Relaxed structures: Ti2N

In Ti2N, one Ti atom in 20 was replaced by Zr or Mo. All runs used one cell of 30 atoms, in which the atoms and the lattice relaxed.

Ti2N (I41/amd), relaxed in HSE06:
{"group": "I4_1/amd", "origin": 2, "cell": {"a": 4.104, "c": 8.813}, "sites": [["N", "4b", 0, 0.25, 0.375], ["Ti", "8e", 0, 0.25, 0.1446]]}

Zr substituting for Ti in Ti2N (I41/amd), 1 in 20, relaxed in r2SCAN:
30
Lattice="2.0618 6.2676 4.4482 -6.1845 2.0889 -4.4482 -2.0618 -6.2676 4.4482" pbc="T T T"
N -4.123 2.07 -2.237
Ti -4.131 2.109 -0.188
Ti -4.119 6.206 -0.152
N -6.182 -2.091 -0.002
N -2.074 2.101 0.008
Ti -6.163 -0.01 0.169
Ti -2.074 0.01 0.156
Ti -2.061 4.178 0.19
Ti -6.19 -2.129 2.038
Ti -2.056 -2.049 2.038
Ti -2.114 2.09 2.054
Ti -2.009 6.266 2.054
N -6.182 -0.104 2.233
N -2.062 0.019 2.212
N -2.061 4.178 2.231
Ti -4.128 -4.113 2.405
Ti -4.118 -0.066 2.405
Ti 0 0 2.363
Ti -0.004 4.107 2.4
Ti -4.118 4.25 2.4
Ti -2.066 -4.117 4.296
Ti -2.053 -0.021 4.261
Ti -2.061 4.178 4.273
N 0 0 4.397
N -0.002 4.18 4.447
N -4.111 -0.012 4.457
Ti -4.111 2.079 4.604
Ti -0.022 2.099 4.618
Zr 0 0 6.582
N -0.003 2.193 6.681

Zr substituting for Ti in Ti2N (I41/amd), 1 in 20, relaxed in PBEsol:
30
Lattice="2.0504 6.231 4.4081 -6.1516 2.0771 -4.4081 -2.0504 -6.231 4.4081" pbc="T T T"
N -4.101 2.057 -2.216
Ti -4.109 2.096 -0.184
Ti -4.098 6.17 -0.151
N -6.15 -2.08 -0.002
N -2.061 2.088 0.007
Ti -6.131 -0.011 0.167
Ti -2.065 0.011 0.156
Ti -2.051 4.154 0.185
Ti -6.157 -2.118 2.022
Ti -2.045 -2.036 2.022
Ti -2.1 2.079 2.036
Ti -2.001 6.229 2.036
N -6.149 -0.102 2.212
N -2.051 0.02 2.192
N -2.051 4.154 2.211
Ti 0 0 2.341
Ti -4.105 -4.092 2.381
Ti -4.097 -0.062 2.381
Ti -0.004 4.087 2.377
Ti -4.097 4.221 2.377
Ti -2.043 -0.018 4.224
Ti -2.051 4.154 4.236
Ti -2.054 -4.093 4.258
N -4.09 -0.011 4.415
N 0 0 4.359
N -0.002 4.158 4.406
Ti -4.087 2.067 4.564
Ti -0.021 2.088 4.575
Zr 0 0 6.527
N -0.002 2.179 6.62

Zr substituting for Ti in Ti2N (I41/amd), 1 in 20, relaxed in HSE06:
30
Lattice="2.051 6.229 4.4298 -6.1484 2.0748 -4.4298 -2.051 -6.229 4.4298" pbc="T T T"
N -4.097 2.056 -2.227
Ti -4.108 2.097 -0.195
Ti -4.095 6.166 -0.159
N -6.146 -2.079 -0.002
N -2.061 2.089 0.008
Ti -6.127 -0.012 0.177
Ti -2.062 0.011 0.164
Ti -2.049 4.152 0.198
Ti -6.155 -2.12 2.022
Ti -2.044 -2.035 2.022
Ti -2.099 2.076 2.037
Ti -1.998 6.228 2.037
N -6.146 -0.107 2.224
N -2.051 0.019 2.202
N -2.049 4.152 2.223
Ti -4.104 -4.087 2.402
Ti -4.095 -0.067 2.402
Ti 0 0 2.36
Ti -0.003 4.082 2.398
Ti -4.094 4.222 2.398
Ti -2.041 -0.023 4.235
Ti -2.049 4.152 4.248
Ti -2.053 -4.091 4.27
N -4.087 -0.014 4.438
N 0 0 4.379
N -0.002 4.154 4.428
Ti -4.086 2.064 4.593
Ti -0.021 2.086 4.607
Zr 0 0 6.55
N -0.002 2.182 6.654

Mo substituting for Ti in Ti2N (I41/amd), 1 in 20, relaxed in r2SCAN:
30
Lattice="2.0675 6.1933 4.4066 -6.2049 2.0652 -4.4066 -2.0675 -6.1933 4.4066" pbc="T T T"
N -4.136 2.056 -2.2
Ti -4.148 6.2 -0.158
Ti -4.119 2.046 -0.148
N -6.2 -2.052 -0.002
N -2.051 2.072 -0.009
Ti -6.205 0.009 0.176
Ti -2.031 0.001 0.151
Ti -2.069 4.129 0.158
Ti -6.191 -2.082 2.042
Ti -2.081 -2.046 2.042
Ti -1.999 2.068 2.035
Ti -2.138 6.19 2.035
N -6.203 -0.055 2.21
N -2.069 0.01 2.207
N -2.069 4.129 2.202
Ti -4.133 -4.19 2.359
Ti 0 0 2.367
Ti -4.14 0.062 2.359
Ti -4.144 4.063 2.359
Ti 0.007 4.195 2.359
Ti -2.057 -4.135 4.249
Ti -2.069 4.129 4.239
Ti -2.086 0.019 4.259
N -4.154 -0.006 4.398
N 0 0 4.382
N -0.005 4.117 4.404
Ti -4.174 2.064 4.558
Ti 0 2.056 4.583
Mo 0 0 6.472
N -0.001 2.12 6.617

Mo substituting for Ti in Ti2N (I41/amd), 1 in 20, relaxed in PBEsol:
30
Lattice="2.057 6.159 4.3665 -6.1707 2.0529 -4.3665 -2.057 -6.159 4.3665" pbc="T T T"
N -4.113 2.045 -2.181
Ti -4.123 6.164 -0.154
Ti -4.098 2.037 -0.147
N -6.167 -2.044 -0.001
N -2.043 2.058 -0.006
Ti -2.025 0 0.149
Ti -6.173 0.004 0.17
Ti -2.057 4.106 0.154
Ti -6.161 -2.067 2.027
Ti -2.067 -2.039 2.027
Ti -1.999 2.056 2.02
Ti -2.115 6.156 2.02
N -6.17 -0.044 2.191
N -2.057 0.008 2.186
N -2.057 4.106 2.182
Ti -4.111 -4.157 2.337
Ti 0 0 2.344
Ti -4.116 0.051 2.337
Ti -4.119 4.053 2.337
Ti 0.005 4.159 2.337
Ti -2.048 -4.111 4.213
Ti -2.072 0.016 4.22
Ti -2.057 4.106 4.204
N 0 0 4.343
N -4.128 -0.005 4.36
N -0.004 4.097 4.366
Ti 0.002 2.048 4.537
Ti -4.146 2.052 4.515
Mo 0 0 6.406
N -0.001 2.097 6.557

Mo substituting for Ti in Ti2N (I41/amd), 1 in 20, relaxed in HSE06:
30
Lattice="2.0544 6.1526 4.3886 -6.1693 2.0529 -4.3886 -2.0544 -6.1526 4.3886" pbc="T T T"
N -4.113 2.043 -2.189
Ti -4.091 2.032 -0.154
Ti -4.128 6.171 -0.164
N -6.163 -2.032 -0.003
N -2.034 2.061 -0.01
Ti -6.167 0.011 0.182
Ti -2.026 0.001 0.161
Ti -2.057 4.103 0.166
Ti -6.151 -2.07 2.027
Ti -2.073 -2.03 2.027
Ti -1.978 2.055 2.019
Ti -2.136 6.15 2.019
N -6.167 -0.057 2.2
N -2.057 0.01 2.199
N -2.057 4.103 2.191
Ti -4.106 -4.169 2.358
Ti 0 0 2.367
Ti -4.118 0.069 2.358
Ti -4.124 4.023 2.354
Ti 0.009 4.183 2.354
Ti -2.041 -4.118 4.224
Ti -2.078 0.021 4.234
Ti -2.057 4.103 4.212
N -4.135 -0.008 4.379
N 0 0 4.366
N -0.006 4.085 4.386
Ti -0.002 2.042 4.571
Ti -4.144 2.052 4.55
Mo 0 0 6.438
N -0.002 2.11 6.589
